TiCr3O6 (R3)

This crystal was modelled from TiMn3O6 (R3; itself made from Mn2O3 by substitution) by replacing Mn by Cr.

The geometry is from PBEsol (our DFT code, 420 eV cutoff) under symmetry constraints. Single-point runs followed with r2SCAN (VASP). Values from the machine-learned potential PET-OMat-S follow a separate relaxation.

Computing times, on virtual CPUs of a shared Intel Xeon (Granite Rapids) server
Method | k-points | One run
PBEsol (our DFT code) | 7×7×7 | 1.8 min on 2 CPUs
r2SCAN (VASP) | 7×7×7 | not given
HSEsol (our DFT code) | 4×4×4 | 3.7 min on 2 CPUs
PET-OMat-S | n/a | under 1 s on 1 CPU
One run is the wall time to compute the 10-atom cell from scratch, at fixed geometry with those k-points, plus any analysis of its bands, orbitals and charges, which differs between methods.

A machine-learned potential finds that this structure, once disturbed, distorts and gains at least 8 meV per atom. PBEsol often misses the gap of magnetic compounds like this one. Bulk TiCr3O6 was computed with one antiparallel order, which can lower its symmetry. At its relaxed geometry under PBEsol, the parallel order ends about 125 meV per magnetic atom higher, and no other order was tried.

The crystal is trigonal (R3). Its primitive cell in extended XYZ format, in Å:
10
Lattice="2.4422 1.41 4.6073 -2.4422 1.41 4.6073 0 -2.82 4.6073" pbc="T T T"
O -0.773 -1.477 8.051
O 0.912 -1.423 5.756
O -1.688 -0.078 5.756
O 1.665 0.069 8.051
O -0.892 1.408 8.051
O 0.776 1.501 5.756
Ti 0 0 4.791
Cr 0 0 11.658
Cr 0 0 2.181
Cr 0 0 9.058

Formation energy (eV/atom): PBEsol gives −2.240
Spin moment per atom (μB): PBEsol gives 0.20, r2SCAN gives 0.20
Volume per atom (Å³): PBEsol gives 9.52, PET-OMat-S gives 10.54
Bulk modulus (GPa): PET-OMat-S gives 151

It has no band gap in PBEsol, and the states at the Fermi level are mainly Cr d and Ti d.

At 0 K, PET-OMat-S finds it unstable, with imaginary vibration in a supercell of 80 atoms (down to 347i cm⁻¹).